Relaxed structures: CdHgO2

A uniaxial stress strained CdHgO2 along [100]. Positive strain is tensile. Indices refer to the conventional cell of the ordered crystal (P4/mmm). On the cubic axes of the simpler crystal in which Hg and Cd aren't told apart, [100] is of the type <110>. The atoms and the rest of the lattice relaxed, so that the only stress is the imposed one.

CdHgO2 (P4/mmm), unstable to distortion according to a learned potential, relaxed in PBEsol (VASP):
{"group": "P4/mmm", "cell": {"a": 3.385, "c": 4.772}, "sites": [["Cd", "1d", 0.5, 0.5, 0.5], ["Hg", "1a", 0, 0, 0], ["O", "1b", 0, 0, 0.5], ["O", "1c", 0.5, 0.5, 0]]}

CdHgO2 (P4/mmm), +0.75% uniaxial strain along [100], relaxed in PBEsol (VASP):
{"group": "Pmmm", "cell": {"a": 3.377, "b": 3.41, "c": 4.755}, "sites": [["Cd", "1h", 0.5, 0.5, 0.5], ["Hg", "1a", 0, 0, 0], ["O", "1c", 0, 0, 0.5], ["O", "1f", 0.5, 0.5, 0]]}

CdHgO2 (P4/mmm), +1.5% uniaxial strain along [100], relaxed in PBEsol (VASP):
{"group": "Pmmm", "cell": {"a": 3.37, "b": 3.436, "c": 4.737}, "sites": [["Cd", "1h", 0.5, 0.5, 0.5], ["Hg", "1a", 0, 0, 0], ["O", "1c", 0, 0, 0.5], ["O", "1f", 0.5, 0.5, 0]]}

CdHgO2 (P4/mmm), +2.25% uniaxial strain along [100], relaxed in PBEsol (VASP):
{"group": "Pmmm", "cell": {"a": 3.363, "b": 3.461, "c": 4.72}, "sites": [["Cd", "1h", 0.5, 0.5, 0.5], ["Hg", "1a", 0, 0, 0], ["O", "1c", 0, 0, 0.5], ["O", "1f", 0.5, 0.5, 0]]}

CdHgO2 (P4/mmm), +2.25% uniaxial strain along [100], other dimensions held, relaxed in PBEsol (VASP):
{"group": "Pmmm", "cell": {"a": 3.385, "b": 3.461, "c": 4.772}, "sites": [["Cd", "1h", 0.5, 0.5, 0.5], ["Hg", "1a", 0, 0, 0], ["O", "1c", 0, 0, 0.5], ["O", "1f", 0.5, 0.5, 0]]}
